Computed properties of YRhSb (F-43m)

The starting structure is a calculated one from the Open Quantum Materials Database.

The geometry is from r2SCAN (VASP, 450 eV cutoff) under symmetry constraints. Single-point runs followed with the hybrid HSE06 (VASP). Values from PBEsol (Quantum ESPRESSO) and the machine-learned potential PET-OMat-S follow a separate relaxation.

Computing times, on virtual CPUs of a shared Intel Xeon server
Method | k-points | One run
r2SCAN (VASP) | 9×9×9 | not given
r2SCAN (GPAW) | 9×9×9 | 2.5 min on 8 CPUs
PBEsol (Quantum ESPRESSO) | 9×9×9 | not given
HSE06 (VASP) | 8×8×8 | not given
PET-OMat-S | n/a | under 1 s on 1 CPU
PBEsol+DMFT (w2dynamics) | 8×8×8 | not given
One run is the wall time to compute the 3-atom cell from scratch, at fixed geometry with those k-points, plus any analysis of its bands, orbitals and charges, which differs between methods. HSE06 (VASP) takes its exact exchange from every second k-point along each axis. DMFT's k-points and times are for primitive cells, which can have fewer atoms, and one run covers its bands and all the iterations of its loop.

The Fermi velocity is from interpolated bands, which at times puts it 10 to 20% too low. HSE06 tends to make a metal's bands too wide and its moments too large, so a GGA is often nearer to measurement. The density of states is a broadened average over interpolated bands, and can be 20% or more from the value at the Fermi level itself.

Cubic, F-43m (No. 216), with a = 6.521 Å
Y 4a (0, 0, 0)
Rh 4c (1/4, 1/4, 1/4)
Sb 4b (0, 0, 1/2)

At 0 K, PBEsol finds no imaginary vibration at the zone centre.

Formation energy (eV/atom): r2SCAN gives −1.065, PBEsol gives −0.951, PET-OMat-S gives −0.943
Volume per atom (Å³): r2SCAN gives 23.10, PBEsol gives 22.48, PET-OMat-S gives 23.35
Bulk modulus (GPa): PBEsol gives 110, PET-OMat-S gives 97
Density of states at E_F (states/eV per atom): r2SCAN gives 0.96, HSE06 gives 0.75, PBEsol gives 1.03
Shear modulus (GPa): PBEsol gives 44, PET-OMat-S gives 31
Debye temperature from elasticity (K): PBEsol gives 283, PET-OMat-S gives 241
Highest phonon at Γ (cm⁻¹): PBEsol gives 179, PET-OMat-S gives 167
Mean Fermi velocity (10⁵ m/s): r2SCAN gives 3.6, HSE06 gives 4.8, PBEsol gives 3.3

It has no band gap in r2SCAN. It has none in HSE06 either. Dynamical mean-field theory (PBEsol+DMFT in w2dynamics; U = 4.5 eV and J = 0.67 eV on Rh d; a static U of 2 eV on Sb p) describes the paramagnet at 600 K. Such results depend on U and J, and some true Mott insulators stay metals. The paramagnet is a Fermi liquid. It has a mass enhancement of 1.1 and no large unscreened d moment.